Relaxed structures: Al2CS

In Al2CS, a fraction x of the S atoms was replaced by Te. Every composition used one cell of 12 atoms with 3 of these sites, and the atoms and the lattice relaxed.

Al2CS (started in P-4m2), relaxed in PBE0 (VASP):
{"group": "C2", "cell": {"a": 4.857, "b": 4.862, "c": 5.118, "beta": 90.04}, "sites": [["Al", "4c", 0.25, 0.75, 0.8115], ["C", "2a", 0, 0, 0], ["S", "2b", 0, 0.4999, 0.5]]}

Al6C3TeS2 (C2), relaxed in PBEsol (our DFT code):
{"group": "C2", "cell": {"a": 11.709, "b": 4.947, "c": 7.272, "beta": 111.95}, "sites": [["Al", "4c", 0.0192, 0.6006, 0.7132], ["Al", "4c", 0.147, 0.0895, 0.6022], ["Al", "4c", 0.1995, 0.0597, 0.0687], ["C", "2b", 0, 0.3345, 0.5], ["C", "4c", 0.1671, 0.8335, 0.8261], ["S", "4c", 0.1697, 0.8345, 0.3405], ["Te", "2a", 0, 0.3298, 0]]}

Al6C3TeS2 (C2), relaxed in PBE0 (VASP):
{"group": "C2", "cell": {"a": 11.699, "b": 4.946, "c": 7.262, "beta": 111.92}, "sites": [["Al", "4c", 0.0194, 0.5997, 0.7138], ["Al", "4c", 0.1471, 0.0892, 0.602], ["Al", "4c", 0.1989, 0.0611, 0.0683], ["C", "2b", 0, 0.3347, 0.5], ["C", "4c", 0.167, 0.8333, 0.8263], ["S", "4c", 0.1698, 0.8343, 0.3403], ["Te", "2a", 0, 0.3302, 0]]}

Al6C3Te2S (C2), relaxed in PBEsol (our DFT code):
{"group": "C2", "cell": {"a": 12.064, "b": 5.04, "c": 7.46, "beta": 112.64}, "sites": [["Al", "4c", 0.031, 0.2344, 0.2356], ["Al", "4c", 0.1352, 0.7428, 0.1148], ["Al", "4c", 0.1858, 0.7727, 0.5486], ["C", "2a", 0, 0.9993, 0], ["C", "4c", 0.1664, 0.5008, 0.341], ["S", "2b", 0, 0.0017, 0.5], ["Te", "4c", 0.1645, 0.4987, 0.827]]}
